Cubic CaS2 from first principles

This crystal was built from CaO2 (Pna21) by replacing O by S, then relaxing it anew from the pyrite structure.

VASP relaxed the cell in r2SCAN+D3(BJ), with PBE PAW potentials (S, Ca_sv), a 450 eV cutoff, Gaussian smearing of 0.1 eV. That geometry also served for the hybrid HSE06+D3(BJ) (VASP) and OFR2 (VASP). A copy was also relaxed with rev-vdW-DF2 (VASP).

Computing times, on virtual CPUs of a shared Intel Xeon server
Method | k-points | One run
r2SCAN+D3(BJ) (VASP) | 4×4×4 | not given
r2SCAN+D3(BJ) (GPAW) | 4×4×4 | 4.7 min on 6 CPUs
rev-vdW-DF2 (VASP) | 4×4×4 | not given
r2SCAN (GPAW) | 4×4×4 | 13 min on 4 CPUs
OFR2 (VASP) | 4×4×4 | not given
HSE06+D3(BJ) (VASP) | 2×2×2 | not given
MN12-SX (VASP) | 2×2×2 | not given
HSE06+BSE (VASP) | 4×4×4 | not given
One run is the wall time to compute the 12-atom cell from scratch, at fixed geometry with those k-points, plus any analysis of its bands, orbitals and charges, which differs between methods. The time of a method with +BSE in its name includes its semilocal bands and screening, but not the run whose gap it borrows.

The formation energy's elemental references include the S8 molecule. OFR2 is an orbital-free form of r2SCAN, made for metals, which takes the density's Laplacian in place of the kinetic energy density. OFR2 typically makes a semiconductor's gap 1.0 eV too narrow.

The crystal is cubic (Pa-3). Its primitive cell in POSCAR format:
CaS2
1.0
6.6029 0 0
0 6.6029 0
0 0 6.6029
Ca S
4 8
Direct
0 0 0
0.5 0 0.5
0 0.5 0.5
0.5 0.5 0
0.4085 0.4085 0.4085
0.0915 0.5915 0.9085
0.5915 0.9085 0.0915
0.9085 0.0915 0.5915
0.5915 0.5915 0.5915
0.9085 0.4085 0.0915
0.4085 0.0915 0.9085
0.0915 0.9085 0.4085

Ca has 6 S at 2.83 Å.

Property | r2SCAN+D3(BJ) | HSE06+D3(BJ) | rev-vdW-DF2 | OFR2
Band gap (eV) | 2.97 | 3.83 | 2.52 | 2.73
Formation energy (eV/atom) | −1.641 | n/a | −1.522 | n/a
Volume per atom (Å³) | 23.99 | n/a | 24.05 | n/a
Bulk modulus (GPa) | 51 | n/a | 49 | n/a
Harmonic-mean electron mass (m_e) | 1.573 | n/a | n/a | 1.501
Harmonic-mean hole mass (m_e) | 1.07 | n/a | n/a | 1.10

In r2SCAN+D3(BJ) the valence edge is mainly S p; the conduction edge is mainly S p. Excitons were added by the Bethe-Salpeter equation (HSE06+BSE, in VASP), on r2SCAN bands moved rigidly to the gap of HSE06+D3(BJ). In tests, such excitons' binding energies lay 10 to 90% above those of published calculations. The ions are held still. In a polar crystal their screening weakens the real binding, at times severalfold if it is well under 1 eV. The equation's k-mesh and limited bands can put its refractive index 5% off, or 10% near the absorption edge. HSE06's gap is often 1 to 3 eV too narrow in a wide-gap crystal, and about 1 eV in a thin film, which puts the excitons too low by as much, and an index up to 15% too high. In HSE06+BSE, the lowest direct exciton's binding energy is 1.27 eV and the mean refractive index at 589 nm is 2.30. The binding energy counts from the smallest direct gap, and that exciton is dark or weak.

At 0 K, local-orbital vdW-DF-C09 in the program SIESTA finds no imaginary vibration at the zone centre.